Computed properties of Cr6ZnGeC2 (P4/mmm)

Cr6ZnGeC2 was built from Mn6ZnGeC2 (P4/mmm; itself made from Mn3ZnC by substitution) by replacing Mn by Cr.

We optimised the atoms and lattice with plane-wave LDA in our DFT code, keeping the symmetry. For comparison we relaxed it with the machine-learned potential MACE-MPA-0.

Computing times, on virtual CPUs of a shared Intel Xeon (Granite Rapids) server
Method | k-points | One run
LDA (our DFT code) | 8×8×4 | 44 s on 1 CPU
LAK (VASP) | 8×8×4 | not given
MACE-MPA-0 | n/a | under 1 s on 1 CPU
One run is the wall time to compute the 10-atom cell from scratch, at fixed geometry with those k-points, plus any analysis of its bands, orbitals and charges, which differs between methods.

The density of states is a broadened average over interpolated bands, and can be 20% or more from the value at the Fermi level itself. LDA: This metal's phonons change too much with the k-mesh or smearing to give. The properties listed below are for a state with no moment on Cr. The formation energy's elemental references include diamond-cubic C.

The crystal is tetragonal (P4/mmm). Its primitive cell in fractional coordinates:
a, b, c = 3.772, 3.772, 7.551 Å; α, β, γ = 90°, 90°, 90°
C 0.5 0.5 0.2469
C 0.5 0.5 0.7531
Cr 0.5 0.5 0
Cr 0.5 0 0.2562
Cr 0 0.5 0.2562
Cr 0.5 0.5 0.5
Cr 0.5 0 0.7438
Cr 0 0.5 0.7438
Zn 0 0 0
Ge 0 0 0.5

Property | LDA | MACE-MPA-0
Formation energy (eV/atom) | 0.051 | 0.030
Volume per atom (Å³) | 10.74 | 11.40
Bulk modulus (GPa) | 262 | 180
Density of states at E_F (states/eV per atom) | 1.00 | n/a
Shear modulus (GPa) | 106 | 71

It has no band gap in LDA, and the states at the Fermi level are mainly Cr d.

At 0 K, LDA finds no imaginary vibration at the zone centre, though MACE-MPA-0 finds a vibration that is very soft or unstable. In LDA it is unstable against its elements.